InGa2Al (P4/mmm)

This crystal was derived from InGa2Sn (P4/mmm) by replacing Sn by Al.

Our DFT code relaxed the cell in r2SCAN, with our DFT code's soft PAW datasets, plane waves to 500 eV, Gaussian smearing of 0.1 eV. A copy was also relaxed with the hybrid HSE06 (our DFT code) and PBEsol (our DFT code).

Computing times, on virtual CPUs of a shared AMD EPYC server
Method | k-points | One run
r2SCAN (our DFT code) | 7×7×12 | 32 s on 1 CPU
r2SCAN (VASP) | 7×7×12 | not given
PBEsol (our DFT code) | 7×7×12 | 24 s on 1 CPU
r2SCAN (our DFT code, second run) | 7×7×12 | 17 s on 1 CPU
OFR2 (VASP) | 7×7×12 | not given
HSE06 (our DFT code) | 6×6×10 | 49 s on 2 CPUs
One run is the wall time to compute the 4-atom cell from scratch, at fixed geometry with those k-points, plus any analysis of its bands, orbitals and charges, which differs between methods.

The cell's proportions changed by 63% as it relaxed. A machine-learned potential finds that this structure, once disturbed, distorts and gains at least 15 meV per atom. The Fermi velocity is from interpolated bands, which at times puts it 10 to 20% too low. HSE06 tends to make a metal's bands too wide and its moments too large, so a GGA is often nearer to measurement. The density of states is a broadened average over interpolated bands, and can be 20% or more from the value at the Fermi level itself.

Property | Method and value
Formation energy (eV/atom) | r2SCAN gives 0.171, HSE06 gives 0.115, PBEsol gives 0.086
Volume per atom (Å³) | r2SCAN gives 19.46, HSE06 gives 19.84, PBEsol gives 19.34
Density of states at E_F (states/eV per atom) | r2SCAN gives 0.41, HSE06 gives 0.31, PBEsol gives 0.43
Highest phonon at Γ (cm⁻¹) | r2SCAN gives 193, HSE06 gives 179, PBEsol gives 197
Mean Fermi velocity (10⁵ m/s) | r2SCAN gives 12.0, HSE06 gives 15.5, PBEsol gives 11.3

It has no band gap in r2SCAN. It has none in HSE06 either. With 10×10×16 k-points in place of 7×7×12, r2SCAN gives a mean Fermi velocity of 13.1 × 10⁵ m/s. The machine-learned potential PET-OMat-S has no result, as it relaxes the parent to another structure.

At 0 K, r2SCAN finds a vibration that is very soft or unstable. In r2SCAN it is unstable against its elements.

data_InGa2Al
_symmetry_space_group_name_H-M 'P4/mmm'
_symmetry_Int_Tables_number 123
_cell_length_a 4.251
_cell_length_b 4.251
_cell_length_c 4.309
_cell_angle_alpha 90
_cell_angle_beta 90
_cell_angle_gamma 90
loop_
_atom_site_label
_atom_site_fract_x
_atom_site_fract_y
_atom_site_fract_z
Ga1 0 0.5 0.5
In1 0 0 0
Al1 0.5 0.5 0